Relaxed structures: Ge5Si3C2

In Ge5Si3C2, every Ge atom was replaced by Sn or Pb. Each began in the structure of Ge5Si3C2, and the atoms and the lattice relaxed within its symmetry.

Ge5Si3C2 (R3m), relaxed in PBEsol (our DFT code):
{"group": "R3m", "cell": {"a": 3.625, "c": 45.619}, "sites": [["C", "3a", 0, 0, 0.6489], ["C", "3a", 0, 0, 0.8514], ["Ge", "3a", 0, 0, 0.1978], ["Ge", "3a", 0, 0, 0.3988], ["Ge", "3a", 0, 0, 0.4517], ["Ge", "3a", 0, 0, 0.6047], ["Ge", "3a", 0, 0, 0.808], ["Si", "3a", 0, 0, 0.0448], ["Si", "3a", 0, 0, 0.2504], ["Si", "3a", 0, 0, 0.9934]]}

Ge5Si3C2 (R3m), relaxed in BEEF-vdW (VASP):
{"group": "R3m", "cell": {"a": 3.694, "c": 46.017}, "sites": [["C", "3a", 0, 0, 0.1486], ["C", "3a", 0, 0, 0.3513], ["Ge", "3a", 0, 0, 0.1922], ["Ge", "3a", 0, 0, 0.3956], ["Ge", "3a", 0, 0, 0.5482], ["Ge", "3a", 0, 0, 0.6017], ["Ge", "3a", 0, 0, 0.8019], ["Si", "3a", 0, 0, 0.0063], ["Si", "3a", 0, 0, 0.7491], ["Si", "3a", 0, 0, 0.9551]]}

Ge5Si3C2 (R3m), relaxed in r2SCAN (our DFT code):
{"group": "R3m", "cell": {"a": 3.646, "c": 45.496}, "sites": [["C", "3a", 0, 0, 0.1488], ["C", "3a", 0, 0, 0.3513], ["Ge", "3a", 0, 0, 0.1924], ["Ge", "3a", 0, 0, 0.3957], ["Ge", "3a", 0, 0, 0.5481], ["Ge", "3a", 0, 0, 0.6011], ["Ge", "3a", 0, 0, 0.8021], ["Si", "3a", 0, 0, 0.0063], ["Si", "3a", 0, 0, 0.7494], ["Si", "3a", 0, 0, 0.9548]]}

Ge5Si3C2 (R3m), relaxed in HSE06 (our DFT code):
{"group": "R3m", "cell": {"a": 3.64, "c": 45.496}, "sites": [["C", "3a", 0, 0, 0.6487], ["C", "3a", 0, 0, 0.8512], ["Ge", "3a", 0, 0, 0.1977], ["Ge", "3a", 0, 0, 0.3989], ["Ge", "3a", 0, 0, 0.452], ["Ge", "3a", 0, 0, 0.6044], ["Ge", "3a", 0, 0, 0.8075], ["Si", "3a", 0, 0, 0.0452], ["Si", "3a", 0, 0, 0.2505], ["Si", "3a", 0, 0, 0.9937]]}

Ge5Si3C2 (R3m), relaxed in HSE03 (our DFT code):
{"group": "R3m", "cell": {"a": 3.642, "c": 45.57}, "sites": [["C", "3a", 0, 0, 0.6487], ["C", "3a", 0, 0, 0.8513], ["Ge", "3a", 0, 0, 0.1978], ["Ge", "3a", 0, 0, 0.3988], ["Ge", "3a", 0, 0, 0.4519], ["Ge", "3a", 0, 0, 0.6045], ["Ge", "3a", 0, 0, 0.8077], ["Si", "3a", 0, 0, 0.0451], ["Si", "3a", 0, 0, 0.2506], ["Si", "3a", 0, 0, 0.9936]]}

Ge5Si3C2 (R3m), relaxed in LDA (CP2K):
{"group": "R3m", "cell": {"a": 3.582, "c": 45.02}, "sites": [["C", "3a", 0, 0, 0.1489], ["C", "3a", 0, 0, 0.3513], ["Ge", "3a", 0, 0, 0.1923], ["Ge", "3a", 0, 0, 0.3956], ["Ge", "3a", 0, 0, 0.548], ["Ge", "3a", 0, 0, 0.6009], ["Ge", "3a", 0, 0, 0.8021], ["Si", "3a", 0, 0, 0.0064], ["Si", "3a", 0, 0, 0.7496], ["Si", "3a", 0, 0, 0.9549]]}

Sn5Si3C2 (R3m), unstable to distortion according to a learned potential, relaxed in r2SCAN (our DFT code):
{"group": "R3m", "cell": {"a": 3.247, "c": 67.087}, "sites": [["C", "3a", 0, 0, 0.1454], ["C", "3a", 0, 0, 0.3475], ["Si", "3a", 0, 0, 0.0075], ["Si", "3a", 0, 0, 0.7581], ["Si", "3a", 0, 0, 0.9707], ["Sn", "3a", 0, 0, 0.1777], ["Sn", "3a", 0, 0, 0.3836], ["Sn", "3a", 0, 0, 0.5575], ["Sn", "3a", 0, 0, 0.6041], ["Sn", "3a", 0, 0, 0.7979]]}

Sn5Si3C2 (R3m), unstable to distortion according to a learned potential, relaxed in HSE06 (our DFT code):
{"group": "R3m", "cell": {"a": 3.256, "c": 65.977}, "sites": [["C", "3a", 0, 0, 0.1466], ["C", "3a", 0, 0, 0.3471], ["Si", "3a", 0, 0, 0.0072], ["Si", "3a", 0, 0, 0.759], ["Si", "3a", 0, 0, 0.9697], ["Sn", "3a", 0, 0, 0.179], ["Sn", "3a", 0, 0, 0.3837], ["Sn", "3a", 0, 0, 0.5552], ["Sn", "3a", 0, 0, 0.603], ["Sn", "3a", 0, 0, 0.7994]]}

Sn5Si3C2 (R3m), unstable to distortion according to a learned potential, relaxed in HSE03 (our DFT code):
{"group": "R3m", "cell": {"a": 3.258, "c": 66.099}, "sites": [["C", "3a", 0, 0, 0.1464], ["C", "3a", 0, 0, 0.3472], ["Si", "3a", 0, 0, 0.0073], ["Si", "3a", 0, 0, 0.7587], ["Si", "3a", 0, 0, 0.9699], ["Sn", "3a", 0, 0, 0.1788], ["Sn", "3a", 0, 0, 0.3839], ["Sn", "3a", 0, 0, 0.5555], ["Sn", "3a", 0, 0, 0.6031], ["Sn", "3a", 0, 0, 0.7992]]}

Sn5Si3C2 (R3m), unstable to distortion according to a learned potential, relaxed in LDA (CP2K):
{"group": "R3m", "cell": {"a": 3.215, "c": 65.009}, "sites": [["C", "3a", 0, 0, 0.6524], ["C", "3a", 0, 0, 0.8542], ["Si", "3a", 0, 0, 0.03], ["Si", "3a", 0, 0, 0.2418], ["Si", "3a", 0, 0, 0.9923], ["Sn", "3a", 0, 0, 0.2012], ["Sn", "3a", 0, 0, 0.3972], ["Sn", "3a", 0, 0, 0.444], ["Sn", "3a", 0, 0, 0.6155], ["Sn", "3a", 0, 0, 0.8214]]}
